Relaxed structures: CdO

In CdO, one O atom in 16 was replaced by F or P. All runs used one cell of 32 atoms, in which the atoms and the lattice relaxed.

F substituting for O in CdO (Fm-3m), 1 in 16, relaxed in PBEsol (GPAW):
{"group": "Im-3m", "cell": {"a": 9.413}, "sites": [["Cd", "8c", 0.25, 0.25, 0.25], ["Cd", "12d", 0, 0.25, 0.5], ["Cd", "12e", 0, 0, 0.2584], ["F", "2a", 0, 0, 0], ["O", "6b", 0, 0, 0.5], ["O", "24h", 0, 0.2477, 0.2477]]}

P substituting for O in CdO (Fm-3m), 1 in 16, spin-polarized, relaxed in PBEsol (GPAW):
{"group": "Im-3m", "cell": {"a": 9.475}, "sites": [["Cd", "8c", 0.25, 0.25, 0.25], ["Cd", "12d", 0, 0.25, 0.5], ["Cd", "12e", 0, 0, 0.2646], ["O", "6b", 0, 0, 0.5], ["O", "24h", 0, 0.2548, 0.2548], ["P", "2a", 0, 0, 0]]}
